Relaxed structures: Ge2Sb2Se5

In Ge2Sb2Se5, a fraction x of the Se atoms was replaced by S. Every composition used one cell of 9 atoms with 5 of these sites, and the atoms and the lattice relaxed.

Ge2Sb2Se2S3 (Cm), unstable to distortion according to a learned potential, relaxed in LDA (VASP):
{"group": "Cm", "cell": {"a": 12.211, "b": 5.47, "c": 8.611, "beta": 134.19}, "sites": [["Ge", "2a", 0.0864, 0, 0.3738], ["Ge", "2a", 0.477, 0, 0.9716], ["S", "2a", 0.2175, 0, 0.8187], ["S", "2a", 0.3133, 0.5, 0.2088], ["S", "2a", 0.4034, 0, 0.6091], ["Sb", "2a", 0.1813, 0.5, 0.7931], ["Sb", "2a", 0.3121, 0, 0.2238], ["Se", "2a", 0.109, 0.5, 0.4004], ["Se", "2a", 0.5, 0.5, 0.0006]]}

Ge2Sb2S5 (Cm), unstable to distortion according to a learned potential, relaxed in LDA (VASP):
{"group": "Cm", "cell": {"a": 12.069, "b": 5.371, "c": 8.524, "beta": 134.41}, "sites": [["Ge", "2a", 0.092, 0, 0.3753], ["Ge", "2a", 0.4861, 0, 0.9835], ["S", "2a", 0.005, 0, 0.0171], ["S", "2a", 0.0937, 0.5, 0.3891], ["S", "2a", 0.2151, 0, 0.8124], ["S", "2a", 0.3091, 0.5, 0.2036], ["S", "2a", 0.4055, 0, 0.6123], ["Sb", "2a", 0.1854, 0.5, 0.7878], ["Sb", "2a", 0.3081, 0, 0.2188]]}
